Relaxed structures: Co2OS

In Co2OS, the spins of the Co atoms were started parallel, alternating in sign from one plane of Co to the next, or absent. The atoms, the lattice and the sizes of the moments relaxed in each state.

Co2OS (started in R-3m), spins alternating (0001) planes, relaxed in PBEsol (VASP):
{"group": "R3m", "cell": {"a": 2.9, "c": 17.036}, "sites": [["Co", "3a", 0, 0, 0.2431], ["Co", "3a", 0, 0, 0.7569], ["O", "3a", 0, 0, 0.5], ["S", "3a", 0, 0, 0]]}

Co2OS (started in R-3m), spins alternating (11-20) planes, relaxed in PBEsol (VASP):
{"group": "C2/m", "cell": {"a": 5.206, "b": 2.882, "c": 5.605, "beta": 107.09}, "sites": [["Co", "4i", 0.2409, 0, 0.7316], ["O", "2d", 0, 0.5, 0.5], ["S", "2a", 0, 0, 0]]}

Co2OS (R-3m), no spin, relaxed in PBEsol (VASP):
{"group": "R-3m", "cell": {"a": 2.925, "c": 16.069}, "sites": [["Co", "6c", 0, 0, 0.2447], ["O", "3b", 0, 0, 0.5], ["S", "3a", 0, 0, 0]]}
